Relaxed structures: Ti2Pt2GeSi

In Ti2Pt2GeSi, one Si atom in 4 was replaced by B or P. All runs used one cell of 24 atoms, in which the atoms and the lattice relaxed.

B substituting for Si in Ti2Pt2GeSi (R3m), 1 in 4, relaxed in PBEsol (VASP):
{"group": "R3m", "cell": {"a": 8.265, "c": 20.342}, "sites": [["B", "3a", 0, 0, 0.7512], ["Ge", "3a", 0, 0, 0.2509], ["Ge", "9b", 0.1669, 0.3339, 0.5841], ["Pt", "3a", 0, 0, 0.377], ["Pt", "3a", 0, 0, 0.8709], ["Pt", "9b", 0.0032, 0.5016, 0.3771], ["Pt", "9b", 0.1668, 0.3335, 0.2062], ["Si", "9b", 0.1667, 0.3334, 0.0832], ["Ti", "3a", 0, 0, 0.4995], ["Ti", "3a", 0, 0, 0], ["Ti", "9b", 0.0048, 0.5024, 0.4981], ["Ti", "9b", 0.1694, 0.3387, 0.3348]]}

P substituting for Si in Ti2Pt2GeSi (R3m), 1 in 4, relaxed in PBEsol (VASP):
{"group": "R3m", "cell": {"a": 8.31, "c": 20.363}, "sites": [["Ge", "3a", 0, 0, 0.2495], ["Ge", "9b", 0.167, 0.3341, 0.5831], ["P", "3a", 0, 0, 0.7504], ["Pt", "3a", 0, 0, 0.1233], ["Pt", "3a", 0, 0, 0.6273], ["Pt", "9b", 0.0004, 0.5002, 0.1231], ["Pt", "9b", 0.167, 0.3341, 0.9603], ["Si", "9b", 0.0011, 0.5005, 0.75], ["Ti", "3a", 0, 0, 0.0002], ["Ti", "3a", 0, 0, 0.4998], ["Ti", "9b", 0.0011, 0.5005, 0], ["Ti", "9b", 0.1671, 0.3342, 0.8332]]}
